Relaxed structures: Fe5Ni6Ge

The outermost plane of Fe on both faces of a (001) film of Fe5Ni6Ge was replaced by Cr, Mn or Co. The film has 24 atoms in its cell. They relaxed, at the in-plane lattice that an earlier step gave it.

A (001) film of Fe5Ni6Ge, about 10 Å thick (on the ordered crystal's own axes), spin-polarized, relaxed in PBEsol:
24
Lattice="3.5248 0 0 0 7.0888 0 0 0 21.8576" pbc="T T F"
Fe 0 0 6.477
Fe 0 3.544 6.537
Ni 1.762 1.728 6.632
Ni 1.762 5.361 6.632
Ge 1.762 0 8.347
Ni 0 1.779 8.305
Fe 1.762 3.544 8.266
Ni 0 5.31 8.305
Fe 0 3.544 10.042
Fe 0 0 10.125
Ni 1.762 1.781 10.07
Ni 1.762 5.307 10.07
Fe 1.762 3.544 11.733
Fe 1.762 0 11.816
Ni 0 1.763 11.787
Ni 0 5.326 11.787
Ge 0 3.544 13.511
Fe 0 0 13.592
Ni 1.762 1.766 13.553
Ni 1.762 5.323 13.553
Ni 0 1.817 15.226
Ni 0 5.272 15.226
Fe 1.762 0 15.32
Fe 1.762 3.544 15.38

A (001) film of Fe5Ni6Ge, about 10 Å thick (on the ordered crystal's own axes), spin-polarized, relaxed in r2SCAN:
24
Lattice="3.5248 0 0 0 7.0888 0 0 0 21.8576" pbc="T T F"
Fe 0 0 6.238
Fe 0 3.544 6.379
Ni 1.762 1.714 6.509
Ni 1.762 5.375 6.509
Ni 0 1.728 8.224
Fe 1.762 3.544 8.194
Ni 0 5.361 8.224
Ge 1.762 0 8.252
Ni 1.762 1.758 10.032
Fe 0 3.544 9.973
Ni 1.762 5.331 10.032
Fe 0 0 10.138
Fe 1.762 3.544 11.72
Ni 0 1.787 11.825
Ni 0 5.302 11.825
Fe 1.762 0 11.884
Ni 1.762 1.816 13.634
Ge 0 3.544 13.605
Ni 1.762 5.272 13.634
Fe 0 0 13.663
Ni 0 1.83 15.349
Ni 0 5.259 15.349
Fe 1.762 0 15.479
Fe 1.762 3.544 15.62

A (001) film of Fe5Ni6Ge, about 10 Å thick (on the ordered crystal's own axes), with Cr for the outermost Fe, spin-polarized, relaxed in PBEsol:
24
Lattice="3.5248 0 0 0 7.0888 0 0 0 21.9029" pbc="T T F"
Cr 0 0 6.36
Cr 0 3.544 6.447
Ni 1.762 1.784 6.67
Ni 1.762 5.305 6.67
Ge 1.762 0 8.318
Ni 0 1.774 8.342
Ni 0 5.315 8.342
Fe 1.762 3.544 8.366
Fe 0 0 10.144
Ni 1.762 1.765 10.1
Fe 0 3.544 10.057
Ni 1.762 5.323 10.1
Fe 1.762 0 11.845
Ni 0 1.779 11.803
Fe 1.762 3.544 11.759
Ni 0 5.31 11.803
Fe 0 0 13.537
Ni 1.762 1.771 13.561
Ge 0 3.544 13.585
Ni 1.762 5.318 13.561
Ni 0 1.761 15.233
Ni 0 5.328 15.233
Cr 1.762 0 15.456
Cr 1.762 3.544 15.543

A (001) film of Fe5Ni6Ge, about 10 Å thick (on the ordered crystal's own axes), with Cr for the outermost Fe, spin-polarized, relaxed in r2SCAN:
24
Lattice="3.5248 0 0 0 7.0888 0 0 0 21.9029" pbc="T T F"
Cr 0 3.544 6.115
Cr 0 0 6.163
Ni 1.762 1.79 6.55
Ni 1.762 5.299 6.55
Ge 1.762 0 8.185
Fe 1.762 3.544 8.236
Ni 0 1.777 8.257
Ni 0 5.311 8.257
Fe 0 3.544 10.048
Fe 0 0 10.1
Ni 1.762 1.767 10.056
Ni 1.762 5.322 10.056
Ni 0 1.778 11.847
Fe 1.762 3.544 11.803
Ni 0 5.311 11.847
Fe 1.762 0 11.855
Ni 1.762 1.767 13.646
Ni 1.762 5.322 13.646
Fe 0 0 13.667
Ge 0 3.544 13.718
Ni 0 1.755 15.353
Ni 0 5.334 15.353
Cr 1.762 3.544 15.74
Cr 1.762 0 15.788

A (001) film of Fe5Ni6Ge, about 10 Å thick (on the ordered crystal's own axes), with Mn for the outermost Fe, spin-polarized, relaxed in PBEsol:
24
Lattice="3.5248 0 0 0 7.0888 0 0 0 21.9029" pbc="T T F"
Mn 0 0 6.328
Mn 0 3.544 6.421
Ni 1.762 1.735 6.67
Ni 1.762 5.354 6.67
Ni 0 1.78 8.334
Fe 1.762 3.544 8.338
Ni 0 5.309 8.334
Ge 1.762 0 8.351
Fe 0 0 10.146
Ni 1.762 1.772 10.097
Fe 0 3.544 10.063
Ni 1.762 5.317 10.097
Fe 1.762 0 11.84
Ni 0 1.772 11.806
Fe 1.762 3.544 11.757
Ni 0 5.317 11.806
Fe 0 0 13.565
Ni 1.762 1.764 13.569
Ge 0 3.544 13.552
Ni 1.762 5.325 13.569
Ni 0 1.809 15.233
Ni 0 5.28 15.233
Mn 1.762 0 15.482
Mn 1.762 3.544 15.575

A (001) film of Fe5Ni6Ge, about 10 Å thick (on the ordered crystal's own axes), with Mn for the outermost Fe, spin-polarized, relaxed in r2SCAN:
24
Lattice="3.5248 0 0 0 7.0888 0 0 0 21.9029" pbc="T T F"
Mn 0 0 6.093
Mn 0 3.544 6.205
Ni 1.762 1.733 6.546
Ni 1.762 5.356 6.546
Ge 1.762 0 8.24
Fe 1.762 3.544 8.246
Ni 0 1.746 8.255
Ni 0 5.343 8.255
Fe 0 3.544 10.014
Fe 0 0 10.14
Ni 1.762 1.761 10.055
Ni 1.762 5.328 10.055
Ni 0 1.783 11.848
Fe 1.762 3.544 11.763
Ni 0 5.305 11.848
Fe 1.762 0 11.889
Ni 1.762 1.798 13.648
Ni 1.762 5.29 13.648
Fe 0 0 13.657
Ge 0 3.544 13.663
Ni 0 1.812 15.357
Ni 0 5.277 15.357
Mn 1.762 0 15.698
Mn 1.762 3.544 15.81

A (001) film of Fe5Ni6Ge, about 10 Å thick (on the ordered crystal's own axes), with Co for the outermost Fe, spin-polarized, relaxed in PBEsol:
24
Lattice="3.5248 0 0 0 7.0888 0 0 0 21.9029" pbc="T T F"
Co 0 0 6.636
Ni 1.762 1.745 6.672
Co 0 3.544 6.655
Ni 1.762 5.344 6.672
Ge 1.762 0 8.349
Ni 0 1.8 8.337
Fe 1.762 3.544 8.254
Ni 0 5.289 8.337
Fe 0 0 10.137
Ni 1.762 1.787 10.092
Fe 0 3.544 10.091
Ni 1.762 5.302 10.092
Fe 1.762 0 11.812
Ni 0 1.758 11.811
Fe 1.762 3.544 11.766
Ni 0 5.331 11.811
Fe 0 0 13.649
Ni 1.762 1.744 13.566
Ge 0 3.544 13.554
Ni 1.762 5.344 13.566
Co 1.762 0 15.248
Ni 0 1.799 15.231
Ni 0 5.289 15.231
Co 1.762 3.544 15.267

A (001) film of Fe5Ni6Ge, about 10 Å thick (on the ordered crystal's own axes), with Co for the outermost Fe, spin-polarized, relaxed in r2SCAN:
24
Lattice="3.5248 0 0 0 7.0888 0 0 0 21.9029" pbc="T T F"
Co 0 0 6.464
Ni 1.762 1.778 6.544
Co 0 3.544 6.519
Ni 1.762 5.311 6.544
Ge 1.762 0 8.24
Ni 0 1.769 8.249
Fe 1.762 3.544 8.237
Ni 0 5.32 8.249
Fe 0 3.544 10.031
Fe 0 0 10.118
Ni 1.762 1.767 10.057
Ni 1.762 5.322 10.057
Ni 0 1.777 11.846
Fe 1.762 3.544 11.785
Ni 0 5.311 11.846
Fe 1.762 0 11.872
Fe 0 0 13.666
Ni 1.762 1.776 13.654
Ge 0 3.544 13.663
Ni 1.762 5.313 13.654
Co 1.762 0 15.384
Ni 0 1.767 15.359
Co 1.762 3.544 15.439
Ni 0 5.322 15.359
